Ti5Mo2C7 (R-3m)

The starting structure is that of TiC (Fm-3m), with 2/7 of the Ti replaced by Mo in one ordered arrangement.

Method
Structure relaxed by r2SCAN in our DFT code. Relaxed separately: PBEsol (our DFT code), the machine-learned potential PET-OMAD-S and the hybrid HSE06 (our DFT code).

Computing times, on virtual CPUs of a shared AMD EPYC server
Method | k-points | One run
r2SCAN (our DFT code) | 12×12×12 | 1.9 min on 2 CPUs
r2SCAN (VASP) | 12×12×12 | not given
PBEsol (our DFT code) | 12×12×12 | 67 s on 2 CPUs
OFR2 (VASP) | 12×12×12 | not given
r2SCAN+SOC (our DFT code) | 12×12×12 | 2.9 min on 4 CPUs
HSE06 (our DFT code) | 11×11×11 | 52 s on 16 CPUs
PET-OMAD-S | n/a | under 1 s on 1 CPU
One run is the wall time to compute the 14-atom cell from scratch, at fixed geometry with those k-points, plus any analysis of its bands, orbitals and charges, which differs between methods.

The formation energy's elemental references include diamond-cubic C. HSE06 tends to make a metal's bands too wide and its moments too large, so a GGA is often nearer to measurement. The density of states is a broadened average over interpolated bands, and can be 20% or more from the value at the Fermi level itself.

Structure
Trigonal, R-3m (No. 166, hexagonal axes), with a = 3.057 Å, c = 52.801 Å
C 3b (0, 0, 1/2), 6c (0, 0, 0.2149), 6c (0, 0, 0.0712), 6c (0, 0, 0.3571)
Ti 6c (0, 0, 0.4281), 6c (0, 0, 0.2860), 3a (0, 0, 0)
Mo 6c (0, 0, 0.1419)

Properties
Formation energy (eV/atom): r2SCAN gives −0.754, PBEsol gives −0.677, PET-OMAD-S gives −0.674, HSE06 gives −0.720
Bulk modulus (GPa): PBEsol gives 293, PET-OMAD-S gives 277
Density of states within 0.4 eV of E_F (states/eV per atom): r2SCAN gives 0.27, PBEsol gives 0.29, HSE06 gives 0.20
Shear modulus (GPa): PBEsol gives 188, PET-OMAD-S gives 152

Stability
At 0 K, PBEsol finds no imaginary vibration at the zone centre, though PET-OMAD-S finds it unstable, with imaginary vibration in a supercell of 56 atoms (down to 171i cm⁻¹).